Relaxed structures: AlN

The crystal structure of AlN was changed from wurtzite to rocksalt, WC type, P63/mmc or NiAs type. The composition was held, and the atoms and the lattice relaxed within each structure's symmetry.

AlN (P63mc), relaxed in rSCAN (GPAW):
{"group": "P6_3mc", "cell": {"a": 3.107, "c": 4.979}, "sites": [["Al", "2b", "1/3", "2/3", 0.0017], ["N", "2b", "1/3", "2/3", 0.3833]]}

AlN (Fm-3m), relaxed in RPBE (SIESTA):
{"group": "Fm-3m", "cell": {"a": 4.084}, "sites": [["Al", "4b", 0, 0, 0.5], ["N", "4a", 0, 0, 0]]}

AlN (P-6m2), unstable to distortion according to a learned potential, relaxed in rSCAN (GPAW):
{"group": "P-6m2", "cell": {"a": 2.815, "c": 2.56}, "sites": [["Al", "1d", "1/3", "2/3", 0.5], ["N", "1a", 0, 0, 0]]}

AlN (P-6m2), unstable to distortion according to a learned potential, relaxed in RPBE (SIESTA):
{"group": "P-6m2", "cell": {"a": 2.854, "c": 2.601}, "sites": [["Al", "1d", "1/3", "2/3", 0.5], ["N", "1a", 0, 0, 0]]}

AlN (P63/mmc), started as P63/mmc, unstable to distortion according to a learned potential, relaxed in PBEsol (VASP):
{"group": "P6_3/mmc", "cell": {"a": 2.827, "c": 5.039}, "sites": [["Al", "2c", "1/3", "2/3", 0.25], ["N", "2a", 0, 0, 0]]}

AlN (P63/mmc), started as P63/mmc, unstable to distortion according to a learned potential, relaxed in rSCAN (GPAW):
{"group": "P6_3/mmc", "cell": {"a": 2.822, "c": 5.027}, "sites": [["Al", "2c", "1/3", "2/3", 0.25], ["N", "2a", 0, 0, 0]]}

AlN (P63/mmc), started as P63/mmc, unstable to distortion according to a learned potential, relaxed in RPBE (SIESTA):
{"group": "P6_3/mmc", "cell": {"a": 2.863, "c": 5.104}, "sites": [["Al", "2c", "1/3", "2/3", 0.25], ["N", "2a", 0, 0, 0]]}

AlN (P63/mmc), started as NiAs type, relaxed in PBEsol (VASP):
{"group": "P6_3/mmc", "cell": {"a": 2.836, "c": 4.856}, "sites": [["Al", "2a", 0, 0, 0], ["N", "2c", "1/3", "2/3", 0.25]]}

AlN (P63/mmc), started as NiAs type, relaxed in rSCAN (GPAW):
{"group": "P6_3/mmc", "cell": {"a": 2.833, "c": 4.841}, "sites": [["Al", "2a", 0, 0, 0], ["N", "2c", "1/3", "2/3", 0.25]]}

AlN (P63/mmc), started as NiAs type, relaxed in RPBE (SIESTA):
{"group": "P6_3/mmc", "cell": {"a": 2.868, "c": 4.911}, "sites": [["Al", "2a", 0, 0, 0], ["N", "2c", "1/3", "2/3", 0.25]]}
